Relaxed structures: ScGa2AlO6

One point defect at a time was put into ScGa2AlO6: Al vacancy; Al-on-Sc antisite. The perfect cell has 40 atoms. Its lattice was held, and the atoms relaxed.

A neutral Al vacancy in ScGa2AlO6 (R3), 40-atom cell, spin-polarized, relaxed in PBEsol:
{"group": "R3", "cell": {"a": 10.031, "c": 13.527}, "sites": [["Al", "9b", 0.1622, 0.3334, 0.4859], ["Ga", "3a", 0, 0, 0.6436], ["Ga", "3a", 0, 0, 0.8525], ["Ga", "9b", 0.0004, 0.5072, 0.8544], ["Ga", "9b", 0.005, 0.5002, 0.6363], ["O", "9b", 0.0004, 0.6849, 0.424], ["O", "9b", 0.0021, 0.3487, 0.2435], ["O", "9b", 0.0203, 0.84, 0.5806], ["O", "9b", 0.0376, 0.211, 0.0793], ["O", "9b", 0.1533, 0.4799, 0.0843], ["O", "9b", 0.1578, 0.0154, 0.7527], ["O", "9b", 0.1675, 0.1622, 0.25], ["O", "9b", 0.1714, 0.6866, 0.5833], ["Sc", "3a", 0, 0, 0.337], ["Sc", "9b", 0.0027, 0.5057, 0.3643]]}

A neutral Al-on-Sc antisite in ScGa2AlO6 (R3), 40-atom cell, relaxed in PBEsol:
{"group": "R3", "cell": {"a": 10.031, "c": 13.527}, "sites": [["Al", "3a", 0, 0, 0.1515], ["Al", "3a", 0, 0, 0.3548], ["Al", "9b", 0.0053, 0.503, 0.1487], ["Ga", "3a", 0, 0, 0.643], ["Ga", "3a", 0, 0, 0.8538], ["Ga", "9b", 0.1662, 0.8322, 0.1872], ["Ga", "9b", 0.1677, 0.3375, 0.9776], ["O", "9b", 0.017, 0.8361, 0.5799], ["O", "9b", 0.0171, 0.3351, 0.5772], ["O", "9b", 0.0241, 0.6771, 0.0864], ["O", "9b", 0.0246, 0.177, 0.0858], ["O", "9b", 0.1468, 0.1462, 0.2501], ["O", "9b", 0.1612, 0.6783, 0.5796], ["O", "9b", 0.1614, 0.0192, 0.7505], ["O", "9b", 0.1646, 0.4913, 0.0807], ["Sc", "9b", 0.0004, 0.5009, 0.3619]]}
